Computed properties of TiNb3Co4Ni2Al2 (Cm)

This crystal was derived from Ti2Co2NiAl (Cmmm; itself made from TiCo by substitution) by replacing 75% of the Ti by Nb in an ordered pattern.

How was it computed?
We optimised the atoms and lattice with plane-wave r2SCAN in our DFT code, keeping the symmetry. We then ran LDA (VASP) on the result. For comparison we relaxed it with PBEsol (our DFT code) and the machine-learned potential SevenNet-l3i5.

Computing times, on virtual CPUs of a shared AMD EPYC server
Method | k-points | One run
r2SCAN (our DFT code) | 6×6×5 | 2.4 min on 1 CPU
PBEsol (our DFT code) | 6×6×5 | 88 s on 1 CPU
LDA (VASP) | 6×6×5 | not given
SevenNet-l3i5 | n/a | under 1 s on 1 CPU
One run is the wall time to compute the 12-atom cell from scratch, at fixed geometry with those k-points, plus any analysis of its bands, orbitals and charges, which differs between methods.

The properties listed below are for a state with no moment on Co or Ni. The density of states is a broadened average over interpolated bands, and can be 20% or more from the value at the Fermi level itself.

Where are the atoms?
The crystal is monoclinic (Cm). Its primitive cell in POSCAR format:
TiNb3Co4Ni2Al2
1.0
4.2269 0.002 2.7506
-4.2269 -0.002 2.7506
2.1104 -6.7439 0
Al Nb Ti Co Ni
2 3 1 4 2
Direct
0.2507 0.7493 0.9989
0.7503 0.2497 0.998
0.4074 0.5926 0.3505
0.9161 0.0839 0.351
0.5871 0.4129 0.655
0.0846 0.9154 0.6614
0.5746 0.9253 0.7043
0.0747 0.4254 0.7043
0.4294 0.0761 0.2901
0.9239 0.5706 0.2901
0.2496 0.2486 0.9983
0.7514 0.7504 0.9983

What is known of its stability?
At 0 K, r2SCAN finds no imaginary vibration at the zone centre, though PBEsol finds it unstable against strain.

What does the calculation predict?
Method | Formation energy (eV/atom) | Volume per atom (Å³) | Density of states within 0.4 eV of E_F (states/eV per atom)
r2SCAN | −0.214 | 13.07 | 0.84
PBEsol | −0.304 | 12.89 | 0.90
SevenNet-l3i5 | −0.349 | 13.29 | n/a
LDA | n/a | n/a | 0.93

It has no band gap in r2SCAN, and the states at the Fermi level are mainly Co d and Nb d.